Relaxed structures: Ca2NH

One point defect at a time was put into Ca2NH: H vacancy; Ca vacancy. The perfect cell has 28 atoms. Its lattice was held, and the atoms relaxed.

Ca2NH (R-3m), relaxed in r2SCAN (our DFT code):
{"group": "R-3m", "cell": {"a": 3.557, "c": 17.478}, "sites": [["Ca", "6c", 0, 0, 0.2623], ["H", "3b", 0, 0, 0.5], ["N", "3a", 0, 0, 0]]}

Ca2NH (R-3m), relaxed in r2SCAN+D3(BJ)-ATM (our DFT code):
{"group": "R-3m", "cell": {"a": 3.542, "c": 17.332}, "sites": [["Ca", "6c", 0, 0, 0.2618], ["H", "3b", 0, 0, 0.5], ["N", "3a", 0, 0, 0]]}

Ca2NH (R-3m), relaxed in TM (VASP):
{"group": "R-3m", "cell": {"a": 3.562, "c": 17.244}, "sites": [["Ca", "6c", 0, 0, 0.2609], ["H", "3b", 0, 0, 0.5], ["N", "3a", 0, 0, 0]]}

A neutral H vacancy in Ca2NH (R-3m), 28-atom cell, spin-polarized, relaxed in r2SCAN (our DFT code):
{"group": "R-3", "cell": {"a": 9.411, "c": 17.478}, "sites": [["Ca", "6c", 0, 0, 0.2626], ["Ca", "18f", 0.0464, 0.2371, 0.9285], ["Ca", "18f", 0.0478, 0.2407, 0.4037], ["H", "18f", 0.0451, 0.2346, 0.1667], ["N", "3a", 0, 0, 0], ["N", "18f", 0.0483, 0.2383, 0.6665]]}

A neutral H vacancy in Ca2NH (R-3m), 28-atom cell, spin-polarized, relaxed in PBEsol (our DFT code):
{"group": "R-3", "cell": {"a": 9.333, "c": 17.322}, "sites": [["Ca", "6c", 0, 0, 0.2621], ["Ca", "18f", 0.0463, 0.2371, 0.928], ["Ca", "18f", 0.0478, 0.2408, 0.4041], ["H", "18f", 0.0452, 0.2348, 0.1667], ["N", "3a", 0, 0, 0], ["N", "18f", 0.0482, 0.2382, 0.6666]]}

A neutral H vacancy in Ca2NH (R-3m), 28-atom cell, spin-polarized, relaxed in r2SCAN+D3(BJ)-ATM (our DFT code):
{"group": "R-3", "cell": {"a": 9.372, "c": 17.332}, "sites": [["Ca", "6c", 0, 0, 0.2379], ["Ca", "18f", 0.0465, 0.8093, 0.428], ["Ca", "18f", 0.0478, 0.8072, 0.9043], ["H", "18f", 0.0452, 0.8104, 0.6667], ["N", "3b", 0, 0, 0.5], ["N", "18f", 0.0483, 0.8099, 0.1665]]}

A neutral H vacancy in Ca2NH (R-3m), 28-atom cell, spin-polarized, relaxed in TM (VASP):
{"group": "R-3", "cell": {"a": 9.424, "c": 17.244}, "sites": [["Ca", "6c", 0, 0, 0.2389], ["Ca", "18f", 0.0463, 0.8092, 0.427], ["Ca", "18f", 0.0478, 0.8071, 0.9052], ["H", "18f", 0.0451, 0.811, 0.6667], ["N", "3b", 0, 0, 0.5], ["N", "18f", 0.0482, 0.8099, 0.1666]]}

A neutral Ca vacancy in Ca2NH (R-3m), 28-atom cell, spin-polarized, relaxed in r2SCAN (our DFT code):
{"group": "R3", "cell": {"a": 9.411, "c": 17.478}, "sites": [["Ca", "3a", 0, 0, 0.2639], ["Ca", "9b", 0.0506, 0.2407, 0.4062], ["Ca", "9b", 0.0564, 0.2374, 0.9253], ["Ca", "9b", 0.1405, 0.7136, 0.7389], ["Ca", "9b", 0.1444, 0.7142, 0.2634], ["H", "3a", 0, 0, 0.502], ["H", "9b", 0.0412, 0.2348, 0.166], ["H", "9b", 0.1149, 0.7147, 0.5049], ["N", "3a", 0, 0, 0.9995], ["N", "9b", 0.0516, 0.2554, 0.6595], ["N", "9b", 0.1424, 0.7134, 0.0014]]}

A neutral Ca vacancy in Ca2NH (R-3m), 28-atom cell, spin-polarized, relaxed in PBEsol (our DFT code):
{"group": "R3", "cell": {"a": 9.333, "c": 17.322}, "sites": [["Ca", "3a", 0, 0, 0.2634], ["Ca", "9b", 0.0497, 0.2408, 0.4067], ["Ca", "9b", 0.0575, 0.2383, 0.9238], ["Ca", "9b", 0.1405, 0.7139, 0.7393], ["Ca", "9b", 0.1455, 0.714, 0.264], ["H", "3a", 0, 0, 0.5027], ["H", "9b", 0.0414, 0.2336, 0.1658], ["H", "9b", 0.1138, 0.7147, 0.5046], ["N", "3a", 0, 0, 0.999], ["N", "9b", 0.0526, 0.2586, 0.6599], ["N", "9b", 0.1422, 0.713, 0.0014]]}

A neutral Ca vacancy in Ca2NH (R-3m), 28-atom cell, spin-polarized, relaxed in r2SCAN+D3(BJ)-ATM (our DFT code):
{"group": "R3", "cell": {"a": 9.372, "c": 17.332}, "sites": [["Ca", "3a", 0, 0, 0.7366], ["Ca", "9b", 0.0468, 0.8071, 0.9273], ["Ca", "9b", 0.0476, 0.8112, 0.4037], ["Ca", "9b", 0.1433, 0.4259, 0.26], ["Ca", "9b", 0.1523, 0.4297, 0.7419], ["H", "3a", 0, 0, 0.4981], ["H", "9b", 0.0485, 0.783, 0.162], ["H", "9b", 0.1402, 0.4316, 0.5006], ["N", "3a", 0, 0, 0.0003], ["N", "9b", 0.047, 0.8092, 0.6653], ["N", "9b", 0.1299, 0.4116, 0.007]]}

A neutral Ca vacancy in Ca2NH (R-3m), 28-atom cell, spin-polarized, relaxed in TM (VASP):
{"group": "R3", "cell": {"a": 9.424, "c": 17.244}, "sites": [["Ca", "3a", 0, 0, 0.7378], ["Ca", "9b", 0.0462, 0.807, 0.9262], ["Ca", "9b", 0.0477, 0.8112, 0.4042], ["Ca", "9b", 0.1431, 0.4259, 0.2591], ["Ca", "9b", 0.1523, 0.4302, 0.7429], ["H", "3a", 0, 0, 0.498], ["H", "9b", 0.049, 0.7837, 0.1623], ["H", "9b", 0.1412, 0.4314, 0.5005], ["N", "3a", 0, 0, 0], ["N", "9b", 0.0475, 0.8096, 0.6655], ["N", "9b", 0.1298, 0.4113, 0.0066]]}

A neutral Ca vacancy in Ca2NH (R-3m), 28-atom cell, spin-polarized, relaxed in HSE06 (our DFT code):
{"group": "R3", "cell": {"a": 9.42, "c": 17.532}, "sites": [["Ca", "3a", 0, 0, 0.7355], ["Ca", "9b", 0.0469, 0.8072, 0.9283], ["Ca", "9b", 0.0474, 0.8109, 0.4032], ["Ca", "9b", 0.1437, 0.4262, 0.261], ["Ca", "9b", 0.1525, 0.4292, 0.7404], ["H", "3a", 0, 0, 0.4983], ["H", "9b", 0.0479, 0.7806, 0.1616], ["H", "9b", 0.1387, 0.4317, 0.5008], ["N", "3a", 0, 0, 0.0005], ["N", "9b", 0.0467, 0.809, 0.6652], ["N", "9b", 0.1303, 0.4124, 0.0074]]}
